Relaxed structures: AlNbO4

In AlNbO4, one Nb atom in 6 was replaced by Cd, In or Sb. All runs used one cell of 36 atoms, in which the atoms and the lattice relaxed.

Cd substituting for Nb in AlNbO4 (C2/m), 1 in 6, spin-polarized, relaxed in r2SCAN:
36
Lattice="2.003 -3.7964 -6.2463 -4.1089 1.8943 -6.2351 6.0831 5.6596 0.0035" pbc="T T T"
O 1.645 1.886 -10.687
Al -0.262 -1.891 -10.478
O 3.988 3.778 -10.316
O 0.086 -0.001 -10.235
O 1.799 3.81 -8.749
O -0.044 -1.89 -8.515
O 2.017 0.021 -8.511
O -0.181 1.92 -8.503
Al 0.18 0.017 -8.239
Al 0.121 3.77 -8.152
O -1.69 0.095 -8.051
O 4.409 1.765 -8.078
Nb -2.318 1.885 -7.871
Cd 3.774 3.762 -7.929
Nb 3.78 -0.011 -7.849
O 0.376 0.041 -6.395
O 6.452 1.887 -6.41
O 0.364 3.771 -6.36
O 3.62 -0.059 -6.061
O -2.417 1.927 -6.073
O 3.396 3.352 -5.819
Nb 0.202 0.012 -4.609
Nb 6.329 1.887 -4.604
Nb 0.183 3.806 -4.566
O 5.704 3.787 -4.498
O -0.329 1.903 -4.385
Al 3.802 -0.045 -4.232
O 4.124 1.871 -4.089
Al 3.832 3.816 -4.092
O 1.961 -0.009 -3.973
O 1.959 3.815 -3.955
O 4.165 5.668 -4.007
O 0.02 -0.029 -2.275
O 3.932 3.751 -2.221
Al 4.275 5.676 -1.981
O 2.336 1.893 -1.835

Cd substituting for Nb in AlNbO4 (C2/m), 1 in 6, spin-polarized, relaxed in PBEsol (doubtful):
36
Lattice="1.9903 -3.812 -6.2246 -4.1236 1.8777 -6.2117 6.0936 5.6679 0.0285" pbc="T T T"
O 1.622 1.865 -10.642
Al -0.285 -1.912 -10.43
O 3.97 3.761 -10.258
O 0.068 -0.022 -10.193
O 1.821 3.77 -8.683
O -0.076 -1.912 -8.476
O 2.013 -0.006 -8.484
O -0.202 1.89 -8.461
Al 0.163 -0.017 -8.201
Al 0.119 3.746 -8.131
O -1.716 0.065 -7.998
O 4.39 1.743 -8.037
Cd 3.773 3.74 -7.868
Nb 3.775 -0.044 -7.821
Nb -2.33 1.865 -7.846
O 0.375 0.029 -6.36
O 6.446 1.886 -6.357
O 0.33 3.756 -6.33
O 3.604 -0.083 -6.037
O -2.431 1.926 -6.048
O 3.369 3.32 -5.764
Nb 0.194 0.01 -4.574
Nb 6.315 1.886 -4.549
Nb 0.162 3.802 -4.54
O -0.334 1.898 -4.362
O 5.722 3.794 -4.442
Al 3.799 -0.038 -4.21
O 4.138 1.879 -4.064
Al 3.843 3.819 -4.069
O 4.173 5.672 -3.974
O 1.956 -0.009 -3.943
O 1.956 3.829 -3.946
O 0.02 -0.034 -2.263
O 3.929 3.755 -2.191
Al 4.278 5.687 -1.95
O 2.338 1.887 -1.84

In substituting for Nb in AlNbO4 (C2/m), 1 in 6, spin-polarized, relaxed in r2SCAN:
36
Lattice="1.9922 -3.8045 -6.2553 -4.0967 1.877 -6.2343 6.077 5.6687 0.0139" pbc="T T T"
O 1.639 1.858 -10.691
Al -0.268 -1.909 -10.463
O 3.958 3.767 -10.284
O 0.077 -0.028 -10.233
O 1.823 3.775 -8.731
O -0.113 -1.907 -8.515
O 2.014 -0.006 -8.515
O -0.184 1.907 -8.513
Al 0.171 -0.04 -8.238
O 4.362 1.77 -8.054
Al 0.156 3.747 -8.11
O -1.719 0.055 -8.029
In 3.757 3.749 -8.019
Nb 3.778 -0.027 -7.853
Nb -2.308 1.861 -7.854
O 0.372 0.026 -6.393
O 6.44 1.872 -6.419
O 0.411 3.747 -6.334
O 3.612 -0.065 -6.058
O -2.415 1.909 -6.055
O 3.589 3.619 -5.89
Nb 0.194 0.005 -4.607
Nb 6.284 1.872 -4.622
Nb 0.193 3.783 -4.541
O 5.675 3.778 -4.503
O -0.319 1.889 -4.386
Al 3.783 -0.072 -4.229
O 4.098 1.862 -4.156
Al 3.809 3.829 -4.084
O 1.949 -0.031 -3.977
O 4.157 5.676 -3.97
O 1.967 3.786 -3.945
O 0.025 -0.038 -2.272
O 3.921 3.734 -2.22
Al 4.267 5.706 -1.985
O 2.351 1.886 -1.811

In substituting for Nb in AlNbO4 (C2/m), 1 in 6, spin-polarized, relaxed in PBEsol:
36
Lattice="1.9986 -3.8124 -6.2293 -4.1081 1.876 -6.2047 6.0973 5.6783 0.0154" pbc="T T T"
O 1.641 1.854 -10.627
Al -0.286 -1.916 -10.425
O 0.073 -0.028 -10.196
O 3.957 3.752 -10.235
O 1.871 3.791 -8.647
O -0.106 -1.922 -8.485
O 2.019 -0.015 -8.48
O -0.174 1.901 -8.465
Al 0.178 -0.041 -8.209
Al 0.153 3.753 -8.126
O -1.71 0.066 -8.003
O 4.376 1.759 -8.021
In 3.802 3.754 -7.953
Nb 3.789 -0.04 -7.839
Nb -2.311 1.868 -7.839
O 0.363 -0.007 -6.354
O 6.452 1.881 -6.378
O 0.363 3.755 -6.318
O 3.622 -0.082 -6.047
O -2.431 1.91 -6.041
O 3.72 3.686 -5.866
Nb 0.186 0.014 -4.567
Nb 6.282 1.857 -4.583
Nb 0.179 3.784 -4.526
O -0.328 1.888 -4.373
O 5.723 3.776 -4.41
Al 3.794 -0.038 -4.218
O 4.12 1.872 -4.11
Al 3.809 3.796 -4.074
O 1.951 -0.015 -3.953
O 4.172 5.675 -3.966
O 1.953 3.787 -3.927
O 0.023 -0.046 -2.271
O 3.929 3.746 -2.2
Al 4.278 5.698 -1.971
O 2.349 1.884 -1.833

Sb substituting for Nb in AlNbO4 (C2/m), 1 in 6, relaxed in r2SCAN:
36
Lattice="1.9685 -3.7784 -6.1544 -4.0929 1.8896 -6.1636 6.0617 5.6684 0.0087" pbc="T T T"
O 1.624 1.881 -10.498
Al -0.295 -1.89 -10.327
O 0.038 -0.007 -10.095
O 3.93 3.774 -9.984
O 1.983 0 -8.384
O -0.205 1.896 -8.366
O 1.988 3.777 -8.435
O -0.208 -1.889 -8.309
Al 0.155 0.037 -8.142
Al 0.181 3.788 -8.145
O -1.793 0.023 -8.004
O 4.276 1.871 -7.985
Nb 3.753 -0.013 -7.774
Nb -2.317 1.902 -7.775
Sb 3.818 3.78 -7.846
O 0.312 0.033 -6.32
O 6.394 1.867 -6.293
O 0.308 3.769 -6.32
O 3.618 -0.021 -5.986
O -2.473 1.903 -5.985
O 3.611 3.788 -6.005
Nb 0.179 0.003 -4.535
Nb 6.216 1.889 -4.505
Nb 0.185 3.778 -4.535
O -0.349 1.893 -4.319
O 5.735 3.785 -4.341
Al 3.779 -0.008 -4.16
Al 3.776 3.79 -4.234
O 4.157 1.888 -3.952
O 1.946 0.018 -3.922
O 1.949 3.767 -3.924
O 4.14 5.677 -3.933
O 0.013 0.002 -2.227
O 3.889 3.772 -2.207
Al 4.247 5.623 -1.973
O 2.311 1.886 -1.825

Sb substituting for Nb in AlNbO4 (C2/m), 1 in 6, relaxed in PBEsol:
36
Lattice="1.9725 -3.7821 -6.1482 -4.0995 1.8914 -6.1569 6.0722 5.6739 0.0081" pbc="T T T"
O 1.628 1.883 -10.489
Al -0.293 -1.892 -10.32
O 0.043 -0.006 -10.088
O 3.933 3.778 -9.981
O 1.991 0.004 -8.377
O -0.206 1.9 -8.355
O 1.989 3.781 -8.44
O -0.201 -1.89 -8.3
Al 0.157 0.038 -8.13
Al 0.179 3.79 -8.132
O -1.787 0.031 -7.999
O 4.293 1.864 -7.98
Nb 3.764 -0.015 -7.777
Nb -2.314 1.907 -7.779
Sb 3.826 3.783 -7.837
O 0.314 0.032 -6.304
O 6.407 1.87 -6.283
O 0.309 3.772 -6.305
O 3.624 -0.022 -5.988
O -2.473 1.906 -5.988
O 3.587 3.792 -5.995
Nb 0.175 0.003 -4.518
Nb 6.222 1.89 -4.493
Nb 0.18 3.782 -4.518
O -0.347 1.894 -4.31
O 5.743 3.789 -4.341
Al 3.786 -0.008 -4.16
Al 3.783 3.793 -4.224
O 1.947 0.019 -3.914
O 4.166 1.89 -3.95
O 1.948 3.769 -3.911
O 4.151 5.683 -3.932
O 0.019 -0.002 -2.229
O 3.895 3.774 -2.204
Al 4.258 5.628 -1.969
O 2.316 1.888 -1.825
